K4Cu4Se3S (Imm2)

This crystal was modelled from KCuSe (P63/mmc) by replacing 25% of the Se by S in an ordered pattern.

Structure relaxed by HSE06 in our DFT code. Relaxed separately: r2SCAN (our DFT code) and the machine-learned potential PET-MAD-S 1.6.

Computing times, on virtual CPUs of a shared Intel Xeon server
Method | k-points | One run
HSE06 (our DFT code) | 4×4×4 | 2.2 min on 4 CPUs
r2SCAN (our DFT code) | 6×6×6 | 3.5 min on 2 CPUs
v2-sregTM (VASP) | 6×6×6 | not given
r2SCAN0 (VASP) | 3×3×3 | not given
PET-MAD-S 1.6 | n/a | under 1 s on 1 CPU
One run is the wall time to compute the 12-atom cell from scratch, at fixed geometry with those k-points, plus any analysis of its bands, orbitals and charges, which differs between methods. Semilocal runs correct the energies, forces and stresses of HSE06 (our DFT code) for a coarse k-mesh, and a single run's time leaves them out.

The formation energy's elemental references include the S8 molecule. The HSE06 k-mesh is coarse, which can put its gap about 0.05 eV off.

The crystal is orthorhombic (Imm2). Its primitive cell in POSCAR format:
K4Cu4Se3S
1.0
-2.0752 3.5943 0
-6.2314 -3.5977 0
2.0781 3.596 9.6517
K Cu S Se
4 4 1 3
Direct
0.0018 0.0001 0.9963
0.5008 0.4978 0.9984
0.7492 0.2494 0.5016
0.2482 0.7538 0.5037
0.3754 0.9583 0.2493
0.8746 0.459 0.2507
0.625 0.0559 0.75
0.125 0.5269 0.75
0.125 0.2063 0.75
0.625 0.7087 0.75
0.8751 0.7918 0.2498
0.3749 0.292 0.2502

Band gap (eV): HSE06 gives 1.30, r2SCAN gives 0.60
Formation energy (eV/atom): HSE06 gives −0.836, r2SCAN gives −0.816, PET-MAD-S 1.6 gives −0.835
Volume per atom (Å³): HSE06 gives 24.02, r2SCAN gives 23.44, PET-MAD-S 1.6 gives 23.61
Bulk modulus (GPa): PET-MAD-S 1.6 gives 39
Harmonic-mean electron mass (m_e): r2SCAN gives 0.136

In HSE06 the gap is direct in this ordered cell. r2SCAN0 typically makes a semiconductor's gap 0.7 eV too wide. The hybrid r2SCAN0 in the program VASP disagrees on the band gap, giving 2.18 eV. LDA in the program VASP disagrees on the band gap, giving 0.07 eV.

At 0 K, HSE06 finds no imaginary vibration at the zone centre. Its HSE06 energy of mixing from KCuSe and KCuS in the P63/mmc structure is +4 meV/atom.